Relaxed structures: Ba2InGa3

One point defect at a time was put into Ba2InGa3: In-on-Ga antisite (site 1 of 2); Ga vacancy (site 2 of 2); In vacancy. The perfect cell has 24 atoms. Its lattice was held, and the atoms relaxed.

Ba2InGa3 (Fmmm), relaxed in r2SCAN:
{"group": "Fmmm", "cell": {"a": 9.069, "b": 10.368, "c": 15.707}, "sites": [["Ba", "8f", 0.25, 0.25, 0.25], ["Ba", "8h", 0, 0.2498, 0], ["Ga", "8i", 0, 0, 0.3393], ["Ga", "16n", 0.2413, 0, 0.4197], ["In", "8i", 0, 0, 0.1667]]}

Ba2InGa3 (Fmmm), relaxed in PBEsol:
{"group": "Fmmm", "cell": {"a": 8.994, "b": 10.143, "c": 15.572}, "sites": [["Ba", "8f", 0.25, 0.25, 0.25], ["Ba", "8h", 0, 0.2498, 0], ["Ga", "8i", 0, 0, 0.339], ["Ga", "16n", 0.2416, 0, 0.4196], ["In", "8i", 0, 0, 0.1667]]}

Ba2InGa3 (Fmmm), relaxed in r2SCAN+D3(BJ):
{"group": "Fmmm", "cell": {"a": 9.025, "b": 10.286, "c": 15.629}, "sites": [["Ba", "8f", 0.25, 0.25, 0.25], ["Ba", "8h", 0, 0.2497, 0], ["Ga", "8i", 0, 0, 0.3392], ["Ga", "16n", 0.2414, 0, 0.4196], ["In", "8i", 0, 0, 0.1667]]}

A neutral In-on-Ga antisite (site 1 of 2) in Ba2InGa3 (Fmmm), 24-atom cell, relaxed in r2SCAN:
24
Lattice="-9.0692 0 0 0 -5.1842 -7.8535 0 -5.1842 7.8535" pbc="T T T"
Ga -6.73 -5.184 -6.557
Ga -2.339 -5.184 -6.557
Ga -4.535 -5.184 -5.319
In 0 -5.184 -5.222
Ba -6.817 -7.762 -3.941
Ba -2.252 -7.762 -3.941
Ba -6.817 -2.606 -3.941
Ba -2.252 -2.606 -3.941
In -4.535 -5.184 -2.614
Ga 0 -5.184 -2.52
Ga -6.885 -5.184 -1.278
Ga -2.185 -5.184 -1.278
Ba -4.535 -7.77 0.01
Ba 0 -7.768 0.004
Ba -4.535 -2.598 0.01
Ba 0 -2.601 0.004
Ga -6.898 -5.184 1.24
Ga -2.171 -5.184 1.24
In -4.535 -5.184 2.51
Ga 0 -5.184 2.519
In 0 -5.184 5.221
In -4.535 -5.184 5.312
Ga -6.819 -5.184 6.665
Ga -2.25 -5.184 6.665

A neutral In-on-Ga antisite (site 1 of 2) in Ba2InGa3 (Fmmm), 24-atom cell, relaxed in PBEsol:
24
Lattice="-8.9944 0 0 0 -5.0714 -7.7861 0 -5.0714 7.7861" pbc="T T T"
Ga -6.676 -5.071 -6.498
Ga -2.318 -5.071 -6.498
Ga -4.497 -5.071 -5.268
In 0 -5.071 -5.178
Ba -6.761 -7.594 -3.908
Ba -2.233 -7.594 -3.908
Ba -6.761 -2.549 -3.908
Ba -2.233 -2.549 -3.908
In -4.497 -5.071 -2.591
Ga 0 -5.071 -2.502
Ga -6.824 -5.071 -1.268
Ga -2.17 -5.071 -1.268
Ba -4.497 -7.601 0.011
Ba 0 -7.6 0.003
Ba -4.497 -2.542 0.011
Ba 0 -2.543 0.003
Ga -6.839 -5.071 1.23
Ga -2.155 -5.071 1.23
In -4.497 -5.071 2.49
Ga 0 -5.071 2.501
In 0 -5.071 5.172
In -4.497 -5.071 5.266
Ga -6.766 -5.071 6.606
Ga -2.228 -5.071 6.606

A neutral In-on-Ga antisite (site 1 of 2) in Ba2InGa3 (Fmmm), 24-atom cell, relaxed in r2SCAN+D3(BJ):
24
Lattice="-9.0247 0 0 0 -5.1432 -7.8144 0 -5.1432 7.8144" pbc="T T T"
Ga -6.698 -5.143 -6.524
Ga -2.327 -5.143 -6.524
Ga -4.512 -5.143 -5.291
In 0 -5.143 -5.196
Ba -6.784 -7.701 -3.921
Ba -2.24 -7.701 -3.921
Ba -6.784 -2.585 -3.921
Ba -2.24 -2.585 -3.921
In -4.512 -5.143 -2.601
Ga 0 -5.143 -2.507
Ga -6.85 -5.143 -1.273
Ga -2.175 -5.143 -1.273
Ba -4.512 -7.708 0.01
Ba 0 -7.707 0.004
Ba -4.512 -2.579 0.01
Ba 0 -2.579 0.004
Ga -6.864 -5.143 1.235
Ga -2.161 -5.143 1.235
In -4.512 -5.143 2.498
Ga 0 -5.143 2.507
In 0 -5.143 5.193
In -4.512 -5.143 5.286
Ga -6.787 -5.143 6.631
Ga -2.238 -5.143 6.631

A neutral Ga vacancy (site 2 of 2) in Ba2InGa3 (Fmmm), 24-atom cell, relaxed in r2SCAN:
23
Lattice="-9.0692 0 0 0 -5.1842 -7.8535 0 -5.1842 7.8535" pbc="T T T"
Ga -6.731 -5.184 -6.556
Ga -2.345 -5.184 -6.456
Ga -4.545 -5.184 -5.307
In -0.011 -5.184 -5.205
Ba -6.8 -7.708 -3.961
Ba -6.8 -2.66 -3.961
In -4.494 -5.184 -2.595
Ga -0.018 -5.184 -2.504
Ga -6.875 -5.184 -1.262
Ga -2.176 -5.184 -1.24
Ba -4.489 -7.853 -0.019
Ba -0.002 -7.824 0.003
Ba -4.489 -2.515 -0.019
Ba -0.002 -2.545 0.003
Ga -6.89 -5.184 1.248
Ga -2.187 -5.184 1.243
In -4.543 -5.184 2.548
Ga -0.006 -5.184 2.49
Ba -2.268 -7.701 3.968
Ba -2.268 -2.668 3.968
In -8.955 -5.184 5.175
Ga -4.726 -5.184 5.213
Ga -6.729 -5.184 6.638

A neutral Ga vacancy (site 2 of 2) in Ba2InGa3 (Fmmm), 24-atom cell, relaxed in PBEsol:
23
Lattice="-8.9944 0 0 0 -5.0714 -7.7861 0 -5.0714 7.7861" pbc="T T T"
Ga -6.676 -5.071 -6.497
Ga -2.32 -5.071 -6.466
Ga -4.497 -5.071 -5.266
In -0.017 -5.071 -5.168
Ba -6.747 -7.55 -3.921
Ba -6.747 -2.593 -3.921
In -4.46 -5.071 -2.58
Ga -0.018 -5.071 -2.49
Ga -6.814 -5.071 -1.249
Ga -2.162 -5.071 -1.233
Ba -4.453 -7.676 -0.02
Ba -0.001 -7.649 0.006
Ba -4.453 -2.467 -0.02
Ba -0.001 -2.494 0.006
Ga -6.83 -5.071 1.246
Ga -2.172 -5.071 1.235
In -4.504 -5.071 2.536
Ga -0.008 -5.071 2.484
Ba -2.251 -7.542 3.928
Ba -2.251 -2.6 3.928
In -8.922 -5.071 5.158
Ga -4.639 -5.071 5.195
Ga -6.678 -5.071 6.576

A neutral Ga vacancy (site 2 of 2) in Ba2InGa3 (Fmmm), 24-atom cell, relaxed in r2SCAN+D3(BJ):
23
Lattice="-9.0247 0 0 0 -5.1432 -7.8144 0 -5.1432 7.8144" pbc="T T T"
Ga -6.698 -5.143 -6.525
Ga -2.333 -5.143 -6.436
Ga -4.521 -5.143 -5.283
In -0.012 -5.143 -5.182
Ba -6.768 -7.652 -3.941
Ba -6.768 -2.635 -3.941
In -4.474 -5.143 -2.584
Ga -0.019 -5.143 -2.494
Ga -6.841 -5.143 -1.256
Ga -2.167 -5.143 -1.235
Ba -4.462 -7.79 -0.022
Ba -0.006 -7.762 0.002
Ba -4.462 -2.497 -0.022
Ba -0.006 -2.524 0.002
Ga -6.855 -5.143 1.242
Ga -2.177 -5.143 1.239
In -4.52 -5.143 2.537
Ga -0.006 -5.143 2.482
Ba -2.258 -7.639 3.954
Ba -2.258 -2.647 3.954
In -8.922 -5.143 5.157
Ga -4.688 -5.143 5.193
Ga -6.696 -5.143 6.602

A neutral In vacancy in Ba2InGa3 (Fmmm), 24-atom cell, relaxed in r2SCAN:
23
Lattice="-9.0692 0 0 0 -5.1842 -7.8535 0 -5.1842 7.8535" pbc="T T T"
Ga -6.696 -5.184 -6.571
Ga -2.373 -5.184 -6.571
Ga -4.535 -5.184 -5.317
In 0 -5.184 -5.207
In -4.535 -5.184 -2.652
Ga 0 -5.184 -2.505
Ga -6.868 -5.184 -1.312
Ga -2.201 -5.184 -1.312
Ba 0 -7.841 -0.026
Ba 0 -2.527 -0.026
Ba -4.535 -7.664 0.074
Ba -4.535 -2.704 0.074
Ga -7.022 -5.184 1.171
Ga -2.048 -5.184 1.171
Ga 0 -5.184 2.55
Ba -6.755 -7.677 3.905
Ba -2.315 -7.677 3.905
Ba -6.755 -2.692 3.905
Ba -2.315 -2.692 3.905
In 0 -5.184 5.256
Ga -4.535 -5.184 5.432
Ga -6.716 -5.184 6.619
Ga -2.353 -5.184 6.619

A neutral In vacancy in Ba2InGa3 (Fmmm), 24-atom cell, relaxed in PBEsol:
23
Lattice="-8.9944 0 0 0 -5.0714 -7.7861 0 -5.0714 7.7861" pbc="T T T"
Ga -6.646 -5.071 -6.517
Ga -2.348 -5.071 -6.517
Ga -4.497 -5.071 -5.268
In 0 -5.071 -5.161
In -4.497 -5.071 -2.626
Ga 0 -5.071 -2.486
Ga -6.808 -5.071 -1.294
Ga -2.186 -5.071 -1.294
Ba 0 -7.662 -0.023
Ba 0 -2.48 -0.023
Ba -4.497 -7.502 0.075
Ba -4.497 -2.64 0.075
Ga -6.923 -5.071 1.188
Ga -2.071 -5.071 1.188
Ga 0 -5.071 2.53
Ba -6.696 -7.513 3.869
Ba -2.299 -7.513 3.869
Ba -6.696 -2.63 3.869
Ba -2.299 -2.63 3.869
In 0 -5.071 5.21
Ga -4.497 -5.071 5.335
Ga -6.658 -5.071 6.554
Ga -2.336 -5.071 6.554

A neutral In vacancy in Ba2InGa3 (Fmmm), 24-atom cell, relaxed in r2SCAN+D3(BJ):
23
Lattice="-9.0247 0 0 0 -5.1432 -7.8144 0 -5.1432 7.8144" pbc="T T T"
Ga -6.664 -5.143 -6.539
Ga -2.36 -5.143 -6.539
Ga -4.512 -5.143 -5.289
In 0 -5.143 -5.181
In -4.512 -5.143 -2.636
Ga 0 -5.143 -2.495
Ga -6.834 -5.143 -1.303
Ga -2.191 -5.143 -1.303
Ba 0 -7.777 -0.027
Ba 0 -2.509 -0.027
Ba -4.512 -7.6 0.083
Ba -4.512 -2.686 0.083
Ga -6.975 -5.143 1.173
Ga -2.049 -5.143 1.173
Ga 0 -5.143 2.537
Ba -6.715 -7.614 3.882
Ba -2.31 -7.614 3.882
Ba -6.715 -2.672 3.882
Ba -2.31 -2.672 3.882
In 0 -5.143 5.228
Ga -4.512 -5.143 5.396
Ga -6.683 -5.143 6.584
Ga -2.342 -5.143 6.584
